Relaxed structures: TaFe4Au

In TaFe4Au, one Au atom in 4 was replaced by Zn, Cd or In. All runs used one cell of 24 atoms, in which the atoms and the lattice relaxed.

TaFe4Au (F-43m), spin-polarized, relaxed in r2SCAN (VASP):
{"group": "F-43m", "cell": {"a": 6.853}, "sites": [["Au", "4d", 0.25, 0.25, 0.75], ["Fe", "16e", 0.1261, 0.1261, 0.3739], ["Ta", "4a", 0, 0, 0]]}

Zn substituting for Au in TaFe4Au (F-43m), 1 in 4, spin-polarized, relaxed in r2SCAN (VASP):
{"group": "P-43m", "cell": {"a": 6.827}, "sites": [["Au", "3c", 0, 0.5, 0.5], ["Fe", "4e", 0.3767, 0.3767, 0.6233], ["Fe", "12i", 0.1229, 0.1229, 0.6279], ["Ta", "4e", 0.2481, 0.2481, 0.2481], ["Zn", "1a", 0, 0, 0]]}

Zn substituting for Au in TaFe4Au (F-43m), 1 in 4, spin-polarized, relaxed in PBEsol (VASP):
{"group": "P-43m", "cell": {"a": 6.676}, "sites": [["Au", "3c", 0, 0.5, 0.5], ["Fe", "4e", 0.3742, 0.3742, 0.6258], ["Fe", "12i", 0.1242, 0.1242, 0.6286], ["Ta", "4e", 0.2496, 0.2496, 0.2496], ["Zn", "1a", 0, 0, 0]]}

Cd substituting for Au in TaFe4Au (F-43m), 1 in 4, spin-polarized, relaxed in r2SCAN (VASP):
{"group": "P-43m", "cell": {"a": 6.865}, "sites": [["Au", "3c", 0, 0.5, 0.5], ["Cd", "1a", 0, 0, 0], ["Fe", "4e", 0.3768, 0.3768, 0.6232], ["Fe", "12i", 0.1242, 0.1242, 0.6242], ["Ta", "4e", 0.2517, 0.2517, 0.2517]]}

Cd substituting for Au in TaFe4Au (F-43m), 1 in 4, spin-polarized, relaxed in PBEsol (VASP):
{"group": "P-43m", "cell": {"a": 6.707}, "sites": [["Au", "3c", 0, 0.5, 0.5], ["Cd", "1a", 0, 0, 0], ["Fe", "4e", 0.3745, 0.3745, 0.6255], ["Fe", "12i", 0.1256, 0.1256, 0.6256], ["Ta", "4e", 0.2527, 0.2527, 0.2527]]}

In substituting for Au in TaFe4Au (F-43m), 1 in 4, spin-polarized, relaxed in r2SCAN (VASP):
{"group": "P-43m", "cell": {"a": 6.872}, "sites": [["Au", "3c", 0, 0.5, 0.5], ["Fe", "4e", 0.3772, 0.3772, 0.6228], ["Fe", "12i", 0.1245, 0.1245, 0.6245], ["In", "1a", 0, 0, 0], ["Ta", "4e", 0.2521, 0.2521, 0.2521]]}

In substituting for Au in TaFe4Au (F-43m), 1 in 4, spin-polarized, relaxed in PBEsol (VASP):
{"group": "P-43m", "cell": {"a": 6.712}, "sites": [["Au", "3c", 0, 0.5, 0.5], ["Fe", "4e", 0.3747, 0.3747, 0.6253], ["Fe", "12i", 0.1254, 0.1254, 0.6254], ["In", "1a", 0, 0, 0], ["Ta", "4e", 0.2541, 0.2541, 0.2541]]}
